Relaxed structures: In4PAs2Sb

In In4PAs2Sb, one P atom in 4 was replaced by C, Ge or Se. All runs used one cell of 32 atoms, in which the atoms and the lattice relaxed.

In4PAs2Sb (P-4m2), relaxed in r2SCAN+rVV10+SOC:
{"group": "P-4m2", "cell": {"a": 4.348, "c": 12.252}, "sites": [["As", "2f", 0.5, 0.5, 0.2367], ["In", "2g", 0, 0.5, 0.1142], ["In", "2g", 0, 0.5, 0.6407], ["P", "1a", 0, 0, 0], ["Sb", "1d", 0, 0, 0.5]]}

C substituting for P in In4PAs2Sb (P-4m2), 1 in 4, relaxed in r2SCAN:
{"group": "I-4m2", "cell": {"a": 8.602, "c": 24.678}, "sites": [["As", "16j", 0.244, 0.2463, 0.1161], ["C", "2a", 0, 0, 0], ["In", "8i", 0, 0.2198, 0.049], ["In", "8i", 0, 0.248, 0.8208], ["In", "8i", 0, 0.2546, 0.3242], ["In", "8i", 0, 0.2546, 0.5565], ["P", "2b", 0, 0, 0.5], ["P", "4f", 0, 0.5, 0.0027], ["Sb", "2c", 0, 0.5, 0.25], ["Sb", "2d", 0, 0.5, 0.75], ["Sb", "4e", 0, 0, 0.2531]]}

C substituting for P in In4PAs2Sb (P-4m2), 1 in 4, relaxed in PBEsol:
{"group": "I-4m2", "cell": {"a": 8.563, "c": 24.574}, "sites": [["As", "16j", 0.2437, 0.2464, 0.116], ["C", "2a", 0, 0, 0], ["In", "8i", 0, 0.2196, 0.0488], ["In", "8i", 0, 0.2479, 0.8209], ["In", "8i", 0, 0.2546, 0.3242], ["In", "8i", 0, 0.2547, 0.5564], ["P", "2b", 0, 0, 0.5], ["P", "4f", 0, 0.5, 0.003], ["Sb", "2c", 0, 0.5, 0.25], ["Sb", "2d", 0, 0.5, 0.75], ["Sb", "4e", 0, 0, 0.2531]]}

Ge substituting for P in In4PAs2Sb (P-4m2), 1 in 4, relaxed in r2SCAN:
{"group": "I-4m2", "cell": {"a": 8.717, "c": 24.88}, "sites": [["As", "16j", 0.2466, 0.2485, 0.381], ["Ge", "2a", 0, 0, 0], ["In", "8i", 0, 0.246, 0.3191], ["In", "8i", 0, 0.2504, 0.0574], ["In", "8i", 0, 0.2506, 0.5568], ["In", "8i", 0, 0.2527, 0.8222], ["P", "2b", 0, 0, 0.5], ["P", "4f", 0, 0.5, 0.0007], ["Sb", "2c", 0, 0.5, 0.25], ["Sb", "2d", 0, 0.5, 0.75], ["Sb", "4e", 0, 0, 0.2471]]}

Ge substituting for P in In4PAs2Sb (P-4m2), 1 in 4, relaxed in PBEsol:
{"group": "I-4m2", "cell": {"a": 8.679, "c": 24.786}, "sites": [["As", "16j", 0.2463, 0.2485, 0.381], ["Ge", "2a", 0, 0, 0], ["In", "8i", 0, 0.2456, 0.319], ["In", "8i", 0, 0.2506, 0.5566], ["In", "8i", 0, 0.251, 0.0574], ["In", "8i", 0, 0.253, 0.8223], ["P", "2b", 0, 0, 0.5], ["P", "4f", 0, 0.5, 0.0007], ["Sb", "2c", 0, 0.5, 0.25], ["Sb", "2d", 0, 0.5, 0.75], ["Sb", "4e", 0, 0, 0.2468]]}

Se substituting for P in In4PAs2Sb (P-4m2), 1 in 4, relaxed in r2SCAN:
{"group": "I-4m2", "cell": {"a": 8.806, "c": 24.669}, "sites": [["As", "16j", 0.248, 0.2497, 0.619], ["In", "8i", 0, 0.2475, 0.5573], ["In", "8i", 0, 0.2491, 0.3195], ["In", "8i", 0, 0.2501, 0.82], ["In", "8i", 0, 0.2647, 0.0608], ["P", "2b", 0, 0, 0.5], ["P", "4f", 0, 0.5, 0.5017], ["Sb", "2c", 0, 0.5, 0.25], ["Sb", "2d", 0, 0.5, 0.75], ["Sb", "4e", 0, 0, 0.2494], ["Se", "2a", 0, 0, 0]]}

Se substituting for P in In4PAs2Sb (P-4m2), 1 in 4, relaxed in PBEsol:
{"group": "I-4m2", "cell": {"a": 8.771, "c": 24.512}, "sites": [["As", "16j", 0.248, 0.2501, 0.619], ["In", "8i", 0, 0.2475, 0.5571], ["In", "8i", 0, 0.2496, 0.8198], ["In", "8i", 0, 0.2497, 0.3198], ["In", "8i", 0, 0.2646, 0.0606], ["P", "2b", 0, 0, 0.5], ["P", "4f", 0, 0.5, 0.5017], ["Sb", "2c", 0, 0.5, 0.25], ["Sb", "2d", 0, 0.5, 0.75], ["Sb", "4e", 0, 0, 0.2499], ["Se", "2a", 0, 0, 0]]}

Se substituting for P in In4PAs2Sb (P-4m2), 1 in 4, relaxed in r2SCAN+rVV10+SOC:
{"group": "I-4m2", "cell": {"a": 8.766, "c": 24.526}, "sites": [["As", "16j", 0.2481, 0.2498, 0.6189], ["In", "8i", 0, 0.2474, 0.5572], ["In", "8i", 0, 0.2493, 0.3197], ["In", "8i", 0, 0.2499, 0.82], ["In", "8i", 0, 0.2647, 0.0606], ["P", "2b", 0, 0, 0.5], ["P", "4f", 0, 0.5, 0.5018], ["Sb", "2c", 0, 0.5, 0.25], ["Sb", "2d", 0, 0.5, 0.75], ["Sb", "4e", 0, 0, 0.2496], ["Se", "2a", 0, 0, 0]]}
